Orthorhombic Ag3CuSn2 from first principles

The starting structure is that of CuAuSn (I4/mmm), with Au replaced by Ag and half of the Cu replaced by Ag in one ordered arrangement.

How was it computed?
Structure relaxed by PBEsol in the program VASP. Relaxed separately: the machine-learned potential PET-OMat-S.

Computing times, on virtual CPUs of a shared server
Method | k-points | One run
PBEsol (VASP) | 9×9×9 | 3.2 min on 2 CPUs
r2SCAN (VASP) | 9×9×9 | 4 min on 6 CPUs
PET-OMat-S | n/a | under 1 s on 1 CPU
One run is the wall time to compute the 6-atom cell from scratch, at fixed geometry with those k-points, plus any analysis of its bands, orbitals and charges, which differs between methods.

The density of states is a broadened average over interpolated bands, and can be 20% or more from the value at the Fermi level itself.

Where are the atoms?
Orthorhombic, Immm (No. 71), with a = 4.094 Å, b = 4.180 Å, c = 13.204 Å
Cu 2b (1/2, 0, 0)
Ag 2d (0, 1/2, 0), 4i (0, 0, 0.1369)
Sn 4i (0, 0, 0.3462)

What is known of its stability?
At 0 K, PET-OMat-S finds no imaginary vibration in a supercell of 24 atoms. In PBEsol it is unstable against its elements.

What does the calculation predict?
Property | Method and value
Formation energy (eV/atom) | PBEsol gives 0.026, PET-OMat-S gives 0.039
Volume per atom (Å³) | PBEsol gives 18.83, PET-OMat-S gives 19.96
Bulk modulus (GPa) | PET-OMat-S gives 71
Density of states at E_F (states/eV per atom) | PBEsol gives 0.34

It has no band gap in PBEsol.